Crystal record: BaZnIn (C2/m)

The starting structure is a calculated one from the Alexandria database (agm003604955).

How was it computed?
We optimised the atoms and lattice with plane-wave PBEsol in our DFT code, keeping the symmetry. We then ran the hybrid HSE06 (our DFT code) on the result. For comparison we relaxed it with the machine-learned potential PET-OMat-S.

Computing times, on virtual CPUs of a shared AMD EPYC server
Method | k-points | One run
PBEsol (our DFT code) | 8×8×6 | 59 s on 1 CPU
r2SCAN (VASP) | 8×8×6 | not given
OFR2 (VASP) | 8×8×6 | not given
TM (VASP) | 8×8×6 | not given
HSE06 (our DFT code) | 8×8×6 | 48 s on 8 CPUs
PET-OMat-S | n/a | under 1 s on 1 CPU
One run is the wall time to compute the 6-atom cell from scratch, at fixed geometry with those k-points, plus any analysis of its bands, orbitals and charges, which differs between methods.

HSE06 tends to make a metal's bands too wide and its moments too large, so a GGA is often nearer to measurement. The density of states is a broadened average over interpolated bands, and can be 20% or more from the value at the Fermi level itself.

Where are the atoms?
The crystal is monoclinic (C2/m). Its primitive cell in JSON:
{"lattice_angstrom": [[5.7004, 2.4952, -0.1432], [5.7004, -2.4952, -0.1432], [-5.5924, 0.0, -5.6903]], "species": ["Zn", "Zn", "In", "In", "Ba", "Ba"], "fractional": [[0.0693, 0.0693, 0.7169], [0.9307, 0.9307, 0.2831], [0.4194, 0.4194, 0.0904], [0.5806, 0.5806, 0.9096], [0.7521, 0.7521, 0.6859], [0.2479, 0.2479, 0.3141]]}

What is known of its stability?
At 0 K, PBEsol finds no imaginary vibration at the zone centre.

What does the calculation predict?
Formation energy (eV/atom): PBEsol gives −0.345, PET-OMat-S gives −0.343
Volume per atom (Å³): PBEsol gives 27.64, PET-OMat-S gives 30.69
Bulk modulus (GPa): PBEsol gives 31, PET-OMat-S gives 26
Density of states at E_F (states/eV per atom): PBEsol gives 0.77, HSE06 gives 0.64
Shear modulus (GPa): PBEsol gives 17, PET-OMat-S gives 13
Debye temperature from elasticity (K): PBEsol gives 177, PET-OMat-S gives 161

It has no band gap in PBEsol. It has none in HSE06 either.